Relaxed structures: Be2Mo

One point defect at a time was put into Be2Mo: Mo-on-Be antisite (site 1 of 2); Mo-on-Be antisite (site 2 of 2); Mo vacancy. The perfect cell has 36 atoms. Its lattice was held, and the atoms relaxed.

Be2Mo (P63/mmc), relaxed in PBEsol (GPAW):
{"group": "P6_3/mmc", "cell": {"a": 4.422, "c": 7.262}, "sites": [["Be", "2a", 0, 0, 0], ["Be", "6h", 0.1698, 0.3396, 0.75], ["Mo", "4f", "1/3", "2/3", 0.0629]]}

A neutral Mo-on-Be antisite (site 1 of 2) in Be2Mo (P63/mmc), 36-atom cell, relaxed in PBEsol (GPAW) (doubtful: the result may have an error that comes from the set-up or the analysis):
{"group": "P-31m", "cell": {"a": 7.66, "c": 7.262}, "sites": [["Be", "1b", 0, 0, 0.5], ["Be", "2c", "1/3", "2/3", 0], ["Be", "2d", "1/3", "2/3", 0.5], ["Be", "6k", 0, 0.1764, 0.2658], ["Be", "12l", 0.1659, 0.4994, 0.2513], ["Mo", "1a", 0, 0, 0], ["Mo", "6k", 0, 0.3347, 0.9333], ["Mo", "6k", 0, 0.3361, 0.5636]]}

A neutral Mo-on-Be antisite (site 2 of 2) in Be2Mo (P63/mmc), 36-atom cell, relaxed in PBEsol (GPAW) (doubtful: the result may have an error that comes from the set-up or the analysis):
{"group": "Amm2", "cell": {"a": 7.262, "b": 13.267, "c": 7.66}, "sites": [["Be", "2b", 0.5, 0, 0.4951], ["Be", "4c", 0.2635, 0, 0.6541], ["Be", "4d", 0, 0.0844, 0.0967], ["Be", "4d", 0, 0.0865, 0.5659], ["Be", "4d", 0, 0.1683, 0.3351], ["Be", "4d", 0, 0.2487, 0.582], ["Be", "4e", 0.5, 0.0831, 0.2544], ["Be", "4e", 0.5, 0.086, 0.7535], ["Be", "4e", 0.5, 0.1666, 0.9989], ["Be", "4e", 0.5, 0.2482, 0.7535], ["Be", "8f", 0.2525, 0.1676, 0.1676], ["Mo", "2a", 0, 0, 0.8304], ["Mo", "4c", 0.1898, 0, 0.3321], ["Mo", "4c", 0.3152, 0, 0.0062], ["Mo", "8f", 0.1884, 0.1671, 0.8334], ["Mo", "8f", 0.3148, 0.1675, 0.5015]]}

A neutral Mo vacancy in Be2Mo (P63/mmc), 36-atom cell, relaxed in PBEsol (GPAW) (doubtful: the result may have an error that comes from the set-up or the analysis):
{"group": "P31m", "cell": {"a": 7.66, "c": 7.262}, "sites": [["Be", "3c", 0, 0.4938, 0.7489], ["Be", "3c", 0, 0.6542, 0], ["Be", "3c", 0, 0.6647, 0.5022], ["Be", "3c", 0, 0.8363, 0.2599], ["Be", "6d", 0.1665, 0.6617, 0.2475], ["Be", "6d", 0.1682, 0.3402, 0.7476], ["Mo", "1a", 0, 0, 0.577], ["Mo", "2b", "1/3", "2/3", 0.5607], ["Mo", "2b", "1/3", "2/3", 0.9356], ["Mo", "3c", 0, 0.3211, 0.0597], ["Mo", "3c", 0, 0.3309, 0.437]]}
